Computed properties of W3MoSe5Te3 (P3m1)

The starting structure is that of WSe2 (P6_3/mmc), with 3/8 of the Se replaced by Te and 1/4 of the W replaced by Mo in one ordered arrangement.

Method
rev-vdW-DF2: plane-wave DFT (VASP), gave the structure
HSE06@PBE: hybrid DFT (GPAW), at the rev-vdW-DF2 geometry
GLLB-SC: DFT with a model potential (GPAW), at the rev-vdW-DF2 geometry

Computing times, on virtual CPUs of a shared server
Method | k-points | One run
rev-vdW-DF2 (VASP) | 9×9×1 | not given
GLLB-SC (GPAW) | 9×9×1 | 2.8 min on 2 CPUs
HSE06@PBE (GPAW) | 5×5×1 | 2.3 min on 4 CPUs
One run is the wall time to compute the 12-atom cell from scratch, at fixed geometry with those k-points, plus any analysis of its bands, orbitals and charges, which differs between methods.

Spin-orbit coupling is left out of the properties listed below, though the crystal holds Te and W.

Structure
The crystal is trigonal, P3m1 (No. 156), with a = 3.386 Å, c = 26.953 Å. Its sites are Se 1c (2/3, 1/3, 0.5588), 1c (2/3, 1/3, 0.6818), 1c (2/3, 1/3, 0.0658), 1c (2/3, 1/3, 0.1888), 1b (1/3, 2/3, 0.4422); Mo 1c (2/3, 1/3, 0.3816); Te 1b (1/3, 2/3, 0.8039), 1b (1/3, 2/3, 0.9438), 1b (1/3, 2/3, 0.3116); W 1b (1/3, 2/3, 0.6203), 1c (2/3, 1/3, 0.8739), 1b (1/3, 2/3, 0.1274).

Properties
Property | Method and value
Band gap (eV) | rev-vdW-DF2 gives 0.60, HSE06@PBE gives 1.10, GLLB-SC gives 0.80
Formation energy (eV/atom) | rev-vdW-DF2 gives −0.378
Volume per atom (Å³) | rev-vdW-DF2 gives 22.31
Bulk modulus (GPa) | rev-vdW-DF2 gives 47
Harmonic-mean electron mass (m_e) | rev-vdW-DF2 gives 0.483, GLLB-SC gives 0.468
Shear modulus (GPa) | rev-vdW-DF2 gives 35

In rev-vdW-DF2 the gap is nearly direct; the valence edge is mainly W d and Se p; the conduction edge is mainly W d.